Relaxed structures: BaSrGeS4

A uniaxial stress strained BaSrGeS4 along [100]. Positive strain is tensile. Indices refer to the conventional cell of the ordered crystal (P21/m). The atoms and the rest of the lattice relaxed, so that the only stress is the imposed one.

BaSrGeS4 (P21/m), relaxed in PBEsol (GPAW):
{"group": "P2_1/m", "cell": {"a": 6.713, "b": 6.674, "c": 8.494, "beta": 108.33}, "sites": [["Ba", "2e", 0.2279, 0.75, 0.4301], ["Ge", "2e", 0.2822, 0.25, 0.1944], ["S", "2e", 0.0896, 0.25, 0.3654], ["S", "2e", 0.0985, 0.25, 0.9279], ["S", "4f", 0.4989, 0.0079, 0.7504], ["Sr", "2e", 0.2733, 0.75, 0.9464]]}

BaSrGeS4 (P21/m), -0.8% uniaxial strain along [100], relaxed in HSE06 (VASP):
{"group": "P2_1/m", "cell": {"a": 6.758, "b": 6.8, "c": 8.581, "beta": 108.2}, "sites": [["Ba", "2e", 0.2266, 0.75, 0.4292], ["Ge", "2e", 0.2784, 0.25, 0.1941], ["S", "2e", 0.0854, 0.25, 0.36], ["S", "2e", 0.0993, 0.25, 0.9325], ["S", "4f", 0.494, 0.5019, 0.2494], ["Sr", "2e", 0.2772, 0.75, 0.9487]]}

BaSrGeS4 (P21/m), -0.8% uniaxial strain along [100], relaxed in PBEsol (GPAW):
{"group": "P2_1/m", "cell": {"a": 6.66, "b": 6.684, "c": 8.524, "beta": 108.43}, "sites": [["Ba", "2e", 0.2269, 0.75, 0.4292], ["Ge", "2e", 0.2833, 0.25, 0.1952], ["S", "2e", 0.0886, 0.25, 0.3647], ["S", "2e", 0.1001, 0.25, 0.929], ["S", "4f", 0.4968, 0.0081, 0.7493], ["Sr", "2e", 0.2752, 0.75, 0.9476]]}

BaSrGeS4 (P21/m), -0.8% uniaxial strain along [100], relaxed in r2SCAN (VASP):
{"group": "P2_1/m", "cell": {"a": 6.731, "b": 6.8, "c": 8.61, "beta": 108.37}, "sites": [["Ba", "2e", 0.2245, 0.75, 0.4283], ["Ge", "2e", 0.2816, 0.25, 0.1954], ["S", "2e", 0.0871, 0.25, 0.3607], ["S", "2e", 0.1021, 0.25, 0.9331], ["S", "4f", 0.4976, 0.5032, 0.2504], ["Sr", "2e", 0.2778, 0.75, 0.9492]]}

BaSrGeS4 (P21/m), -1.6% uniaxial strain along [100], relaxed in HSE06 (VASP):
{"group": "P2_1/m", "cell": {"a": 6.704, "b": 6.812, "c": 8.611, "beta": 108.29}, "sites": [["Ba", "2e", 0.2254, 0.75, 0.4283], ["Ge", "2e", 0.2794, 0.25, 0.195], ["S", "2e", 0.0842, 0.25, 0.3592], ["S", "2e", 0.1011, 0.25, 0.9336], ["S", "4f", 0.4961, 0.502, 0.2505], ["Sr", "2e", 0.2793, 0.75, 0.95]]}

BaSrGeS4 (P21/m), -1.6% uniaxial strain along [100], relaxed in PBEsol (GPAW):
{"group": "P2_1/m", "cell": {"a": 6.606, "b": 6.693, "c": 8.556, "beta": 108.55}, "sites": [["Ba", "2e", 0.2257, 0.75, 0.4282], ["Ge", "2e", 0.2844, 0.25, 0.1962], ["S", "2e", 0.0876, 0.25, 0.364], ["S", "2e", 0.1019, 0.25, 0.9302], ["S", "4f", 0.4946, 0.0082, 0.7482], ["Sr", "2e", 0.2773, 0.75, 0.9489]]}

BaSrGeS4 (P21/m), -1.6% uniaxial strain along [100], relaxed in r2SCAN (VASP):
{"group": "P2_1/m", "cell": {"a": 6.677, "b": 6.81, "c": 8.641, "beta": 108.48}, "sites": [["Ba", "2e", 0.2232, 0.75, 0.4273], ["Ge", "2e", 0.2828, 0.25, 0.1964], ["S", "2e", 0.0861, 0.25, 0.3599], ["S", "2e", 0.1039, 0.25, 0.9342], ["S", "4f", 0.4998, 0.5033, 0.2515], ["Sr", "2e", 0.2799, 0.75, 0.9505]]}

BaSrGeS4 (P21/m), -2.4% uniaxial strain along [100], relaxed in HSE06 (VASP):
{"group": "P2_1/m", "cell": {"a": 6.649, "b": 6.823, "c": 8.642, "beta": 108.4}, "sites": [["Ba", "2e", 0.224, 0.75, 0.4273], ["Ge", "2e", 0.2806, 0.25, 0.1961], ["S", "2e", 0.0829, 0.25, 0.3583], ["S", "2e", 0.1031, 0.25, 0.9348], ["S", "4f", 0.4983, 0.5022, 0.2517], ["Sr", "2e", 0.2815, 0.75, 0.9515]]}

BaSrGeS4 (P21/m), -2.4% uniaxial strain along [100], relaxed in PBEsol (GPAW):
{"group": "P2_1/m", "cell": {"a": 6.552, "b": 6.702, "c": 8.593, "beta": 108.7}, "sites": [["Ba", "2e", 0.2243, 0.75, 0.4271], ["Ge", "2e", 0.2856, 0.25, 0.1973], ["S", "2e", 0.0864, 0.25, 0.3629], ["S", "2e", 0.1041, 0.25, 0.9315], ["S", "4f", 0.4923, 0.0084, 0.7469], ["Sr", "2e", 0.2797, 0.75, 0.9504]]}

BaSrGeS4 (P21/m), -2.4% uniaxial strain along [100], relaxed in r2SCAN (VASP):
{"group": "P2_1/m", "cell": {"a": 6.623, "b": 6.821, "c": 8.675, "beta": 108.61}, "sites": [["Ba", "2e", 0.2217, 0.75, 0.4262], ["Ge", "2e", 0.2841, 0.25, 0.1974], ["S", "2e", 0.085, 0.25, 0.359], ["S", "2e", 0.1059, 0.25, 0.9355], ["S", "4f", 0.4979, 0.0035, 0.7472], ["Sr", "2e", 0.2822, 0.75, 0.952]]}

BaSrGeS4 (P21/m), -2.4% uniaxial strain along [100], other dimensions held, relaxed in HSE06 (VASP):
{"group": "P2_1/m", "cell": {"a": 6.649, "b": 6.791, "c": 8.535, "beta": 107.72}, "sites": [["Ba", "2e", 0.2254, 0.75, 0.4287], ["Ge", "2e", 0.2809, 0.25, 0.1949], ["S", "2e", 0.0842, 0.25, 0.3609], ["S", "2e", 0.1035, 0.25, 0.9324], ["S", "4f", 0.4981, 0.5027, 0.2502], ["Sr", "2e", 0.2781, 0.75, 0.9499]]}

BaSrGeS4 (P21/m), -2.4% uniaxial strain along [100], other dimensions held, relaxed in PBEsol (GPAW):
{"group": "P2_1/m", "cell": {"a": 6.552, "b": 6.674, "c": 8.474, "beta": 107.92}, "sites": [["Ba", "2e", 0.2264, 0.75, 0.4287], ["Ge", "2e", 0.2859, 0.25, 0.1958], ["S", "2e", 0.0879, 0.25, 0.3658], ["S", "2e", 0.1044, 0.25, 0.9286], ["S", "4f", 0.4925, 0.0089, 0.7488], ["Sr", "2e", 0.2756, 0.75, 0.9487]]}

BaSrGeS4 (P21/m), -2.4% uniaxial strain along [100], other dimensions held, relaxed in r2SCAN (VASP):
{"group": "P2_1/m", "cell": {"a": 6.623, "b": 6.79, "c": 8.559, "beta": 107.86}, "sites": [["Ba", "2e", 0.2235, 0.75, 0.4276], ["Ge", "2e", 0.2843, 0.25, 0.1964], ["S", "2e", 0.0862, 0.25, 0.3619], ["S", "2e", 0.1064, 0.25, 0.9331], ["S", "4f", 0.4983, 0.004, 0.7488], ["Sr", "2e", 0.2786, 0.75, 0.9503]]}
